Relaxed structures: Ta2O5

One point defect at a time was put into Ta2O5: O vacancy (site 1 of 3); O vacancy (site 3 of 3). The perfect cell has 28 atoms. Its lattice was held, and the atoms relaxed.

A neutral O vacancy (site 1 of 3) in Ta2O5 (C2/m), 28-atom cell, relaxed in PBEsol (VASP):
{"group": "C2/m", "cell": {"a": 11.592, "b": 13.45, "c": 8.56, "beta": 131.22}, "sites": [["O", "2d", 0, 0.5, 0.5], ["O", "4g", 0, 0.2639, 0], ["O", "4i", 0.0965, 0, 0.8937], ["O", "4i", 0.1203, 0.5, 0.9206], ["O", "8j", 0.1105, 0.2529, 0.4072], ["O", "8j", 0.2256, 0.1238, 0.7255], ["O", "8j", 0.2455, 0.1275, 0.2391], ["Ta", "4i", 0.1616, 0, 0.7487], ["Ta", "4i", 0.1914, 0.5, 0.7845], ["Ta", "8j", 0.1934, 0.2526, 0.281]]}

A neutral O vacancy (site 3 of 3) in Ta2O5 (C2/m), 28-atom cell, relaxed in PBEsol (VASP):
27
Lattice="0 5.6403 -6.4389 0 -5.9514 -6.4389 -6.7252 5.7959 0" pbc="T T T"
Ta -0.105 -0.838 -11.372
O -5.105 4.135 -11.249
Ta -3.461 3.218 -11.094
O -3.627 1.563 -10.278
O -0.105 -0.43 -9.497
O -3.263 3.769 -9.137
Ta -3.471 2.119 -8.271
O -1.913 1.103 -8.045
O -5.177 1.301 -7.996
O -5.022 6.899 -8.045
Ta -0.105 0.521 -7.799
O -0.105 4.546 -6.956
O -3.462 2.798 -6.486
O -0.105 0.996 -5.897
O -0.105 -4.831 -5.768
O -1.691 -1.665 -4.953
Ta -0.105 -0.682 -5
O -5.243 4.13 -4.954
O -1.83 4.29 -4.81
Ta -3.474 3.374 -4.655
O -3.308 1.719 -3.839
O -0.105 0.037 -3.234
O -3.672 3.924 -2.698
Ta -3.464 2.274 -1.832
O -1.758 1.457 -1.557
Ta -0.105 0.555 -1.364
O -3.473 2.953 -0.047
